Relaxed structures: RbCrS2O8

Shear strain was applied to RbCrS2O8 between [0001] and [1-100]. The strain is the decrease of the right angle between them, in hundredths of a radian. Only the atoms relaxed in the strained cells.

RbCrS2O8 (P-3), spin-polarized, relaxed in HSE06 (VASP):
{"group": "P-3", "cell": {"a": 4.827, "c": 8.511}, "sites": [["Cr", "1b", 0, 0, 0.5], ["O", "2d", "1/3", "2/3", 0.135], ["O", "6g", 0.074, 0.3579, 0.3621], ["Rb", "1a", 0, 0, 0], ["S", "2d", "1/3", "2/3", 0.3041]]}

RbCrS2O8 (P-3), +1.2% shear strain between [0001] and [1-100], spin-polarized, relaxed in HSE06 (VASP):
{"group": "P-1", "cell": {"a": 4.827, "b": 4.827, "c": 8.512, "alpha": 90.6, "beta": 90.0, "gamma": 120.0}, "sites": [["Cr", "1b", 0, 0, 0.5], ["O", "2i", 0.0745, 0.3617, 0.6366], ["O", "2i", 0.2845, 0.9296, 0.6392], ["O", "2i", 0.3355, 0.6712, 0.8649], ["O", "2i", 0.3571, 0.2802, 0.3622], ["Rb", "1a", 0, 0, 0], ["S", "2i", 0.3345, 0.6705, 0.6959]]}

RbCrS2O8 (P-3), +1.2% shear strain between [0001] and [1-100], spin-polarized, relaxed in PBEsol (VASP):
{"group": "P-1", "cell": {"a": 4.794, "b": 4.794, "c": 8.354, "alpha": 90.6, "beta": 90.0, "gamma": 120.0}, "sites": [["Cr", "1b", 0, 0, 0.5], ["O", "2i", 0.0624, 0.3581, 0.6387], ["O", "2i", 0.2926, 0.9414, 0.6417], ["O", "2i", 0.3352, 0.6706, 0.8737], ["O", "2i", 0.3536, 0.2887, 0.36], ["Rb", "1a", 0, 0, 0], ["S", "2i", 0.3343, 0.6703, 0.6993]]}

RbCrS2O8 (P-3), +1.2% shear strain between [0001] and [1-100], spin-polarized, relaxed in r2SCAN (VASP):
{"group": "P-1", "cell": {"a": 4.796, "b": 4.796, "c": 8.326, "alpha": 90.6, "beta": 90.0, "gamma": 120.0}, "sites": [["Cr", "1b", 0, 0, 0.5], ["O", "2i", 0.0639, 0.3608, 0.64], ["O", "2i", 0.294, 0.9398, 0.6429], ["O", "2i", 0.3352, 0.6706, 0.8745], ["O", "2i", 0.3565, 0.29, 0.3588], ["Rb", "1a", 0, 0, 0], ["S", "2i", 0.3343, 0.6703, 0.7008]]}

RbCrS2O8 (P-3), +2.4% shear strain between [0001] and [1-100], spin-polarized, relaxed in HSE06 (VASP):
{"group": "P-1", "cell": {"a": 4.827, "b": 4.827, "c": 8.512, "alpha": 91.19, "beta": 90.0, "gamma": 120.0}, "sites": [["Cr", "1b", 0, 0, 0.5], ["O", "2i", 0.0752, 0.3653, 0.6355], ["O", "2i", 0.2851, 0.9329, 0.6404], ["O", "2i", 0.3379, 0.6762, 0.8649], ["O", "2i", 0.3563, 0.2766, 0.3624], ["Rb", "1a", 0, 0, 0], ["S", "2i", 0.3357, 0.6744, 0.6959]]}

RbCrS2O8 (P-3), +2.4% shear strain between [0001] and [1-100], spin-polarized, relaxed in PBEsol (VASP):
{"group": "P-1", "cell": {"a": 4.794, "b": 4.794, "c": 8.355, "alpha": 91.19, "beta": 90.0, "gamma": 120.0}, "sites": [["Cr", "1b", 0, 0, 0.5], ["O", "2i", 0.0628, 0.3616, 0.6375], ["O", "2i", 0.293, 0.9447, 0.643], ["O", "2i", 0.3374, 0.675, 0.8737], ["O", "2i", 0.3529, 0.285, 0.3602], ["Rb", "1a", 0, 0, 0], ["S", "2i", 0.3354, 0.674, 0.6993]]}

RbCrS2O8 (P-3), +2.4% shear strain between [0001] and [1-100], spin-polarized, relaxed in r2SCAN (VASP):
{"group": "P-1", "cell": {"a": 4.796, "b": 4.796, "c": 8.327, "alpha": 91.19, "beta": 90.0, "gamma": 120.0}, "sites": [["Cr", "1b", 0, 0, 0.5], ["O", "2i", 0.0643, 0.3641, 0.6389], ["O", "2i", 0.2943, 0.9429, 0.6442], ["O", "2i", 0.3374, 0.6748, 0.8745], ["O", "2i", 0.3559, 0.2866, 0.359], ["Rb", "1a", 0, 0, 0], ["S", "2i", 0.3353, 0.6738, 0.7008]]}

RbCrS2O8 (P-3), +3.6% shear strain between [0001] and [1-100], spin-polarized, relaxed in HSE06 (VASP):
{"group": "P-1", "cell": {"a": 4.827, "b": 4.827, "c": 8.513, "alpha": 91.79, "beta": 90.0, "gamma": 120.0}, "sites": [["Cr", "1b", 0, 0, 0.5], ["O", "2i", 0.0758, 0.3687, 0.6346], ["O", "2i", 0.2857, 0.9362, 0.6415], ["O", "2i", 0.3406, 0.6814, 0.8649], ["O", "2i", 0.3554, 0.2732, 0.3625], ["Rb", "1a", 0, 0, 0], ["S", "2i", 0.337, 0.6783, 0.6959]]}

RbCrS2O8 (P-3), +3.6% shear strain between [0001] and [1-100], spin-polarized, relaxed in PBEsol (VASP):
{"group": "P-1", "cell": {"a": 4.794, "b": 4.794, "c": 8.355, "alpha": 91.79, "beta": 90.0, "gamma": 120.0}, "sites": [["Cr", "1b", 0, 0, 0.5], ["O", "2i", 0.0633, 0.3651, 0.6364], ["O", "2i", 0.2934, 0.9479, 0.6442], ["O", "2i", 0.3398, 0.6798, 0.8737], ["O", "2i", 0.3521, 0.2815, 0.3604], ["Rb", "1a", 0, 0, 0], ["S", "2i", 0.3366, 0.6778, 0.6993]]}

RbCrS2O8 (P-3), +3.6% shear strain between [0001] and [1-100], spin-polarized, relaxed in r2SCAN (VASP):
{"group": "P-1", "cell": {"a": 4.796, "b": 4.796, "c": 8.327, "alpha": 91.79, "beta": 90.0, "gamma": 120.0}, "sites": [["Cr", "1b", 0, 0, 0.5], ["O", "2i", 0.0646, 0.3675, 0.6378], ["O", "2i", 0.2945, 0.946, 0.6456], ["O", "2i", 0.3396, 0.6791, 0.8745], ["O", "2i", 0.3552, 0.2832, 0.3593], ["Rb", "1a", 0, 0, 0], ["S", "2i", 0.3364, 0.6774, 0.7008]]}
